Relaxed structures: RhGe

The outermost plane of Ge on both faces of a (001) film of RhGe was replaced by Si, As or Sb. The film has 12 atoms in its cell. They relaxed, at the in-plane lattice that an earlier step gave it.

A (001) film of RhGe, about 10 Å thick, relaxed in PBE (VASP):
12
Lattice="5.711 0 0 0 3.3575 0 0 0 21.8653" pbc="T T F"
Ge 1.643 2.518 6.697
Rh 0.029 0.839 7.481
Rh 2.916 0.839 7.966
Ge 4.595 2.518 8.901
Ge 1.16 0.839 9.732
Rh 2.86 2.518 10.66
Rh 0.004 2.518 11.205
Ge 4.015 0.839 12.133
Ge 1.739 2.518 12.965
Rh 0.061 0.839 13.899
Rh 2.885 0.839 14.384
Ge 4.498 2.518 15.169

A (001) film of RhGe, about 10 Å thick, with Si for the outermost Ge, relaxed in PBE (VASP):
12
Lattice="5.711 0 0 0 3.3575 0 0 0 21.4832" pbc="T T F"
Si 1.618 2.518 6.764
Rh 0.069 0.839 7.254
Rh 2.89 0.839 7.755
Ge 4.601 2.518 8.699
Ge 1.16 0.839 9.565
Rh 2.865 2.518 10.473
Rh 0.009 2.518 11.01
Ge 4.015 0.839 11.918
Ge 1.745 2.518 12.784
Rh 0.034 0.839 13.728
Rh 2.925 0.839 14.229
Si 4.474 2.518 14.719

A (001) film of RhGe, about 10 Å thick, with As for the outermost Ge, relaxed in PBE (VASP):
12
Lattice="5.711 0 0 0 3.3575 0 0 0 21.4832" pbc="T T F"
As 1.718 2.518 6.365
Rh 0.078 0.839 7.306
Rh 2.849 0.839 7.776
Ge 4.567 2.518 8.682
Ge 1.148 0.839 9.557
Rh 2.843 2.518 10.469
Rh 5.698 2.518 11.014
Ge 4.003 0.839 11.927
Ge 1.712 2.518 12.801
Rh 5.705 0.839 13.707
Rh 2.933 0.839 14.177
As 4.573 2.518 15.118

A (001) film of RhGe, about 10 Å thick, with Sb for the outermost Ge, relaxed in PBE (VASP):
12
Lattice="5.711 0 0 0 3.3575 0 0 0 21.4832" pbc="T T F"
Sb 1.786 2.518 6.071
Rh 0.042 0.839 7.323
Rh 2.871 0.839 7.804
Ge 4.533 2.518 8.677
Ge 1.141 0.839 9.542
Rh 2.828 2.518 10.49
Rh 5.684 2.518 10.993
Ge 3.997 0.839 11.941
Ge 1.678 2.518 12.806
Rh 0.016 0.839 13.68
Rh 2.897 0.839 14.16
Sb 4.642 2.518 15.412
